Trigonal ZrWMoC2 from first principles

This crystal was modelled from TiWMoC2 (R3m; itself made from Ta2VC2 by substitution) by replacing Ti by Zr.

Method
VASP relaxed the cell in PBE, with PBE PAW potentials (C, Zr_sv, Mo_sv, W_sv), a 520 eV cutoff, Gaussian smearing of 0.1 eV. A copy was also relaxed with the machine-learned potential PET-OMat-S.

Computing times, on virtual CPUs of a shared server
Method | k-points | One run
PBE (VASP) | 13×13×13 | 2.7 min on 1 CPU
r2SCAN (VASP) | 13×13×13 | 3.8 min on 2 CPUs
PET-OMat-S | n/a | under 1 s on 1 CPU
One run is the wall time to compute the 5-atom cell from scratch, at fixed geometry with those k-points, plus any analysis of its bands, orbitals and charges, which differs between methods.

The formation energy's elemental references include diamond-cubic C. The plasma energy is the unscreened one, from the bands' slopes on the Fermi surface, which was sampled on a fine grid of its own, and not on the k-mesh. It is not the plasmon's energy, which is shifted by transitions between bands. Among metals that have been measured, Drude fits to optical data mostly come within 10% of such values for simple and noble metals. They are up to about 40% lower for transition metals and their compounds, and lower still for strongly correlated ones. The mean over directions is a root mean square. Spin-orbit coupling can matter with W: in tests on metals with 5d elements, it lowered the plasma energy by 5% typically and 17% at most. The product ρλ of resistivity and mean free path follows from the Fermi surface alone, which was sampled on a fine grid of its own, and not on the k-mesh. It assumes one mean free path λ for all electrons, and gives neither ρ nor λ by itself. The smaller it is, the less resistivity a thin film's or wire's surfaces add. As a guide to real films it is rough: among metals that have been measured, fits to resistivity against thickness match it for some, and are larger for most, at times tenfold. The mean over directions is a harmonic one. Spin-orbit coupling can matter with W: in tests on W and Pt, it raised ρλ by 10 to 25%.

Properties
Property | PBE | PET-OMat-S
Formation energy (eV/atom) | −0.196 | −0.237
Volume per atom (Å³) | 12.97 | 12.90
Drude plasma energy (mean over directions), in eV | 4.70 | n/a
Resistivity times mean free path, ρλ (mean over directions), in 10⁻¹⁶ Ω m² | 9.53 | n/a

It has no band gap in PBE, and the states at the Fermi level are mainly Mo d, W d and Zr d.

Stability
At 0 K, PET-OMat-S finds no imaginary vibration in a supercell of 80 atoms.

Structure
The crystal is trigonal (R3m). Its primitive cell in extended XYZ format, in Å:
5
Lattice="1.5907 2.7551 0 -1.5907 2.7551 0 0 -1.8368 7.398" pbc="T T T"
C 0 1.837 6.031
C 0 1.837 1.194
Zr 0 3.674 2.519
Mo 0 3.674 7.391
W 0 0 5.059